Relaxed structures: Pt3Cd3In2

In Pt3Cd3In2, every In atom was replaced by Ga, Ge or Pb. Each began in the structure of Pt3Cd3In2, and the atoms and the lattice relaxed within its symmetry.

Pt3Cd3Ge2 (Pmm2), held on the lattice of Pt3Cd3In2, relaxed in PBEsol (VASP):
{"group": "Pmm2", "cell": {"a": 4.544, "b": 5.904, "c": 5.35}, "sites": [["Cd", "1b", 0, 0.5, 0.3012], ["Cd", "2g", 0, 0.2461, 0.843], ["Ge", "1a", 0, 0, 0.3509], ["Ge", "1d", 0.5, 0.5, 0.6056], ["Pt", "1c", 0.5, 0, 0.6733], ["Pt", "2h", 0.5, 0.2333, 0.1915]]}
